Relaxed structures: Hf2P3I3

Biaxial strain was applied to Hf2P3I3 in the (001) plane. Positive strain is tensile. Indices refer to the conventional cell of the ordered crystal (Pm). The atoms and the rest of the lattice relaxed, so that the only stress is the imposed one.

Hf2P3I3 (Pm), relaxed in PBE+D3(BJ) (GPAW):
{"group": "Pm", "cell": {"a": 7.854, "b": 3.657, "c": 8.805, "beta": 113.45}, "sites": [["Hf", "1a", 0.7896, 0, 0.8448], ["Hf", "1b", 0.1769, 0.5, 0.1679], ["I", "1b", 0.4683, 0.5, 0.767], ["I", "1b", 0.8233, 0.5, 0.6008], ["I", "1b", 0.8236, 0.5, 0.1602], ["P", "1a", 0.1418, 0, 0.9395], ["P", "1a", 0.36, 0, 0.3734], ["P", "1a", 0.4165, 0, 0.1464]]}

Hf2P3I3 (Pm), -2% biaxial strain in the (001) plane, relaxed in PBE+D3(BJ) (GPAW):
{"group": "Pm", "cell": {"a": 7.696, "b": 3.584, "c": 8.817, "beta": 112.03}, "sites": [["Hf", "1a", 0.7908, 0, 0.8463], ["Hf", "1b", 0.173, 0.5, 0.1685], ["I", "1b", 0.4638, 0.5, 0.7645], ["I", "1b", 0.8121, 0.5, 0.1568], ["I", "1b", 0.8335, 0.5, 0.6031], ["P", "1a", 0.1468, 0, 0.9419], ["P", "1a", 0.3606, 0, 0.3727], ["P", "1a", 0.4195, 0, 0.1462]]}

Hf2P3I3 (Pm), -1% biaxial strain in the (001) plane, relaxed in PBE+D3(BJ) (GPAW):
{"group": "Pm", "cell": {"a": 7.774, "b": 3.621, "c": 8.815, "beta": 112.77}, "sites": [["Hf", "1a", 0.7902, 0, 0.8455], ["Hf", "1b", 0.1749, 0.5, 0.1682], ["I", "1b", 0.466, 0.5, 0.7657], ["I", "1b", 0.8178, 0.5, 0.1585], ["I", "1b", 0.8282, 0.5, 0.602], ["P", "1a", 0.1444, 0, 0.9408], ["P", "1a", 0.3603, 0, 0.373], ["P", "1a", 0.4182, 0, 0.1464]]}

Hf2P3I3 (Pm), +1% biaxial strain in the (001) plane, relaxed in PBE+D3(BJ) (GPAW):
{"group": "Pm", "cell": {"a": 7.932, "b": 3.694, "c": 8.792, "beta": 114.18}, "sites": [["Hf", "1a", 0.7887, 0, 0.8435], ["Hf", "1b", 0.1789, 0.5, 0.1676], ["I", "1b", 0.4706, 0.5, 0.768], ["I", "1b", 0.8184, 0.5, 0.5993], ["I", "1b", 0.8297, 0.5, 0.1622], ["P", "1a", 0.1391, 0, 0.9384], ["P", "1a", 0.3596, 0, 0.3742], ["P", "1a", 0.4149, 0, 0.1468]]}

Hf2P3I3 (Pm), +2% biaxial strain in the (001) plane, relaxed in PBE+D3(BJ) (GPAW):
{"group": "Pm", "cell": {"a": 8.011, "b": 3.73, "c": 8.771, "beta": 114.92}, "sites": [["Hf", "1a", 0.7875, 0, 0.8421], ["Hf", "1b", 0.1812, 0.5, 0.1677], ["I", "1b", 0.4725, 0.5, 0.7689], ["I", "1b", 0.8137, 0.5, 0.5976], ["I", "1b", 0.8359, 0.5, 0.1642], ["P", "1a", 0.1361, 0, 0.937], ["P", "1a", 0.3599, 0, 0.3755], ["P", "1a", 0.4132, 0, 0.147]]}

Hf2P3I3 (Pm), +2% biaxial strain in the (001) plane, other dimensions held, relaxed in PBE+D3(BJ) (GPAW):
{"group": "Pm", "cell": {"a": 8.011, "b": 3.73, "c": 8.834, "beta": 113.92}, "sites": [["Hf", "1a", 0.7912, 0, 0.8449], ["Hf", "1b", 0.1783, 0.5, 0.1665], ["I", "1b", 0.4772, 0.5, 0.771], ["I", "1b", 0.8183, 0.5, 0.6013], ["I", "1b", 0.8324, 0.5, 0.1627], ["P", "1a", 0.1364, 0, 0.939], ["P", "1a", 0.3558, 0, 0.3706], ["P", "1a", 0.4103, 0, 0.144]]}
